Relaxed structures: CoNiAl2

A uniaxial stress strained CoNiAl2 along [100]. Positive strain is tensile. The atoms and the rest of the lattice relaxed, so that the only stress is the imposed one.

CoNiAl2 (P21), -1% uniaxial strain along [100], relaxed in r2SCAN:
{"group": "P2_1", "cell": {"a": 4.519, "b": 4.572, "c": 4.584, "beta": 90.31}, "sites": [["Al", "2a", 0.1597, 0.8451, 0.4103], ["Al", "2a", 0.3471, 0.158, 0.8995], ["Co", "2a", 0.3506, 0.3535, 0.3868], ["Ni", "2a", 0.1414, 0.6434, 0.8991]]}

CoNiAl2 (P21), -1% uniaxial strain along [100], relaxed in PBEsol:
{"group": "P2_1", "cell": {"a": 4.518, "b": 4.571, "c": 4.581, "beta": 90.23}, "sites": [["Al", "2a", 0.16, 0.8451, 0.4106], ["Al", "2a", 0.347, 0.1581, 0.8996], ["Co", "2a", 0.3501, 0.3532, 0.3876], ["Ni", "2a", 0.1418, 0.6436, 0.899]]}

CoNiAl2 (P21), -2% uniaxial strain along [100], relaxed in r2SCAN:
{"group": "P2_1", "cell": {"a": 4.474, "b": 4.586, "c": 4.596, "beta": 90.29}, "sites": [["Al", "2a", 0.1609, 0.8453, 0.4091], ["Al", "2a", 0.3456, 0.1577, 0.8985], ["Co", "2a", 0.3491, 0.3536, 0.3857], ["Ni", "2a", 0.1431, 0.6435, 0.8975]]}

CoNiAl2 (P21), -2% uniaxial strain along [100], relaxed in PBEsol:
{"group": "P2_1", "cell": {"a": 4.472, "b": 4.585, "c": 4.594, "beta": 90.22}, "sites": [["Al", "2a", 0.1612, 0.8453, 0.4094], ["Al", "2a", 0.3456, 0.1579, 0.8986], ["Co", "2a", 0.3486, 0.3531, 0.3863], ["Ni", "2a", 0.1434, 0.6437, 0.8974]]}

CoNiAl2 (P21), -3% uniaxial strain along [100], relaxed in r2SCAN:
{"group": "P2_1", "cell": {"a": 4.428, "b": 4.601, "c": 4.609, "beta": 90.27}, "sites": [["Al", "2a", 0.1623, 0.8457, 0.4078], ["Al", "2a", 0.3439, 0.1571, 0.8975], ["Co", "2a", 0.3475, 0.3538, 0.3846], ["Ni", "2a", 0.145, 0.6434, 0.8958]]}

CoNiAl2 (P21), -3% uniaxial strain along [100], relaxed in PBEsol:
{"group": "P2_1", "cell": {"a": 4.426, "b": 4.6, "c": 4.608, "beta": 90.21}, "sites": [["Al", "2a", 0.1626, 0.8456, 0.4081], ["Al", "2a", 0.344, 0.1574, 0.8975], ["Co", "2a", 0.347, 0.3533, 0.3851], ["Ni", "2a", 0.1453, 0.6437, 0.8957]]}

CoNiAl2 (P21), -3% uniaxial strain along [100], other dimensions held, relaxed in r2SCAN:
{"group": "P2_1", "cell": {"a": 4.428, "b": 4.559, "c": 4.572, "beta": 90.31}, "sites": [["Al", "2a", 0.1613, 0.8454, 0.4084], ["Al", "2a", 0.3449, 0.1574, 0.898], ["Co", "2a", 0.3483, 0.3534, 0.3856], ["Ni", "2a", 0.1441, 0.6439, 0.8971]]}

CoNiAl2 (P21), -3% uniaxial strain along [100], other dimensions held, relaxed in PBEsol:
{"group": "P2_1", "cell": {"a": 4.426, "b": 4.558, "c": 4.569, "beta": 90.23}, "sites": [["Al", "2a", 0.1615, 0.8454, 0.4085], ["Al", "2a", 0.3449, 0.1576, 0.898], ["Co", "2a", 0.3479, 0.3529, 0.3862], ["Ni", "2a", 0.1445, 0.6441, 0.8969]]}
